Relaxed structures: BaSc4Si3

One point defect at a time was put into BaSc4Si3: Sc vacancy; Si vacancy (5-fold site); Si interstitial. The perfect cell has 32 atoms. Its lattice was held, and the atoms relaxed.

BaSc4Si3 (P4/mmm), relaxed in r2SCAN:
{"group": "P4/mmm", "cell": {"a": 4.587, "c": 9.123}, "sites": [["Ba", "1a", 0, 0, 0], ["Sc", "4i", 0, 0.5, 0.3253], ["Si", "1b", 0, 0, 0.5], ["Si", "2h", 0.5, 0.5, 0.1523]]}

A neutral Sc vacancy in BaSc4Si3 (P4/mmm), 32-atom cell, relaxed in r2SCAN:
{"group": "Imm2", "cell": {"a": 9.174, "b": 9.174, "c": 18.246}, "sites": [["Ba", "4d", 0, 0.2517, 0.4967], ["Ba", "4d", 0, 0.2614, 0.9989], ["Sc", "2a", 0, 0, 0.1549], ["Sc", "2a", 0, 0, 0.333], ["Sc", "2a", 0, 0, 0.6659], ["Sc", "2a", 0, 0, 0.8425], ["Sc", "2b", 0, 0.5, 0.1764], ["Sc", "2b", 0, 0.5, 0.6616], ["Sc", "2b", 0, 0.5, 0.8353], ["Sc", "8e", 0.2359, 0.2715, 0.337], ["Sc", "8e", 0.246, 0.2495, 0.6623], ["Si", "4c", 0.2387, 0, 0.9333], ["Si", "4c", 0.2469, 0, 0.4174], ["Si", "4c", 0.2492, 0, 0.5797], ["Si", "4c", 0.2496, 0.5, 0.5728], ["Si", "4d", 0, 0.2413, 0.2451], ["Si", "4d", 0, 0.2507, 0.754]]}

A neutral Sc vacancy in BaSc4Si3 (P4/mmm), 32-atom cell, relaxed in PBE:
{"group": "Imm2", "cell": {"a": 9.2, "b": 9.2, "c": 18.025}, "sites": [["Ba", "4d", 0, 0.255, 0.4963], ["Ba", "4d", 0, 0.2584, 0.9992], ["Sc", "2a", 0, 0, 0.1556], ["Sc", "2a", 0, 0, 0.3351], ["Sc", "2a", 0, 0, 0.6638], ["Sc", "2a", 0, 0, 0.8412], ["Sc", "2b", 0, 0.5, 0.1765], ["Sc", "2b", 0, 0.5, 0.6618], ["Sc", "2b", 0, 0.5, 0.837], ["Sc", "8e", 0.2372, 0.2703, 0.3372], ["Sc", "8e", 0.2469, 0.2479, 0.6616], ["Si", "4c", 0.2382, 0, 0.9338], ["Si", "4c", 0.2476, 0, 0.423], ["Si", "4c", 0.2486, 0, 0.5739], ["Si", "4c", 0.2497, 0.5, 0.5725], ["Si", "4d", 0, 0.2417, 0.2459], ["Si", "4d", 0, 0.2509, 0.7533]]}

A neutral Si vacancy (5-fold site) in BaSc4Si3 (P4/mmm), 32-atom cell, relaxed in r2SCAN:
{"group": "I4mm", "cell": {"a": 9.174, "c": 18.246}, "sites": [["Ba", "8c", 0.2478, 0.2478, 0.7511], ["Sc", "8d", 0, 0.2489, 0.411], ["Sc", "8d", 0, 0.2502, 0.0884], ["Sc", "8d", 0, 0.2509, 0.9147], ["Sc", "8d", 0, 0.254, 0.5825], ["Si", "2a", 0, 0, 0.1751], ["Si", "2a", 0, 0, 0.3229], ["Si", "2a", 0, 0, 0.8364], ["Si", "4b", 0, 0.5, 0.1748], ["Si", "4b", 0, 0.5, 0.3251], ["Si", "8c", 0.2493, 0.2493, 0.4996]]}

A neutral Si vacancy (5-fold site) in BaSc4Si3 (P4/mmm), 32-atom cell, relaxed in PBE:
{"group": "I4mm", "cell": {"a": 9.2, "c": 18.025}, "sites": [["Ba", "8c", 0.2487, 0.2487, 0.7511], ["Sc", "8d", 0, 0.2489, 0.411], ["Sc", "8d", 0, 0.2498, 0.914], ["Sc", "8d", 0, 0.2501, 0.0885], ["Sc", "8d", 0, 0.2527, 0.5835], ["Si", "2a", 0, 0, 0.1764], ["Si", "2a", 0, 0, 0.3217], ["Si", "2a", 0, 0, 0.8337], ["Si", "4b", 0, 0.5, 0.1774], ["Si", "4b", 0, 0.5, 0.3224], ["Si", "8c", 0.2493, 0.2493, 0.4999]]}

A neutral Si interstitial in BaSc4Si3 (P4/mmm), 32-atom cell, relaxed in r2SCAN:
{"group": "I4/mmm", "cell": {"a": 9.174, "c": 18.246}, "sites": [["Ba", "8f", 0.25, 0.25, 0.25], ["Sc", "16n", 0, 0.2507, 0.4138], ["Sc", "16n", 0, 0.2516, 0.0874], ["Si", "2b", 0, 0, 0.5], ["Si", "4e", 0, 0, 0.1736], ["Si", "4e", 0, 0, 0.3244], ["Si", "8g", 0, 0.5, 0.1757], ["Si", "8h", 0.2425, 0.2425, 0]]}

A neutral Si interstitial in BaSc4Si3 (P4/mmm), 32-atom cell, relaxed in PBE:
{"group": "I4/mmm", "cell": {"a": 9.2, "c": 18.025}, "sites": [["Ba", "8f", 0.25, 0.25, 0.25], ["Sc", "16n", 0, 0.2509, 0.4131], ["Sc", "16n", 0, 0.251, 0.0877], ["Si", "2b", 0, 0, 0.5], ["Si", "4e", 0, 0, 0.1749], ["Si", "4e", 0, 0, 0.3228], ["Si", "8g", 0, 0.5, 0.1778], ["Si", "8h", 0.2433, 0.2433, 0]]}
